Relaxed structures: TaSe2

Sheets with different numbers of (0001) layers were taken from layered TaSe2, stacked as in the bulk. Each sheet stands free in vacuum, and its atoms and in-plane lattice relaxed.

A sheet of TaSe2 (P-3m1), 1 layer, relaxed in PBE+D3(BJ) (GPAW):
3
Lattice="3.4536 0 0 -1.7268 2.9909 0 0 0 16.3418" pbc="T T F"
Se 1.727 0.997 6.504
Ta 0 0 8.171
Se 0 1.994 9.838

A sheet of TaSe2 (P-3m1), 1 layer, relaxed in optB88-vdW (CP2K):
3
Lattice="3.5216 0 0 -1.7608 3.0498 0 0 0 16.3418" pbc="T T F"
Se 1.761 1.017 6.526
Ta 0 0 8.171
Se 0 2.033 9.816

A sheet of TaSe2 (P-3m1), 2 layers, relaxed in PBE+D3(BJ) (GPAW):
6
Lattice="3.438 0 0 -1.719 2.9774 0 0 0 22.4893" pbc="T T F"
Se 1.719 0.992 6.481
Ta 0 0 8.164
Se 0 1.985 9.831
Se 1.719 0.992 12.658
Ta 0 0 14.325
Se 0 1.985 16.008

A sheet of TaSe2 (P-3m1), 2 layers, relaxed in optB88-vdW (CP2K):
6
Lattice="3.5213 0 0 -1.7607 3.0495 0 0 0 22.4893" pbc="T T F"
Se 1.761 1.017 6.406
Ta 0 0 8.056
Se 0 2.033 9.699
Se 1.761 1.017 12.79
Ta 0 0 14.433
Se 0 2.033 16.083

A sheet of TaSe2 (P-3m1), 3 layers, relaxed in PBE+D3(BJ) (GPAW):
9
Lattice="3.4363 0 0 -1.7181 2.9759 0 0 0 28.6368" pbc="T T F"
Se 1.718 0.992 6.484
Ta 0 0 8.169
Se 0 1.984 9.835
Se 1.718 0.992 12.645
Ta 0 0 14.318
Se 0 1.984 15.992
Se 1.718 0.992 18.801
Ta 0 0 20.467
Se 0 1.984 22.152

A sheet of TaSe2 (P-3m1), 3 layers, relaxed in optB88-vdW (CP2K):
9
Lattice="3.521 0 0 -1.7605 3.0493 0 0 0 28.6368" pbc="T T F"
Se 1.761 1.016 6.302
Ta 0 0 7.952
Se 0 2.033 9.596
Se 1.761 1.016 12.67
Ta 0 0 14.318
Se 0 2.033 15.967
Se 1.761 1.016 19.041
Ta 0 0 20.684
Se 0 2.033 22.335
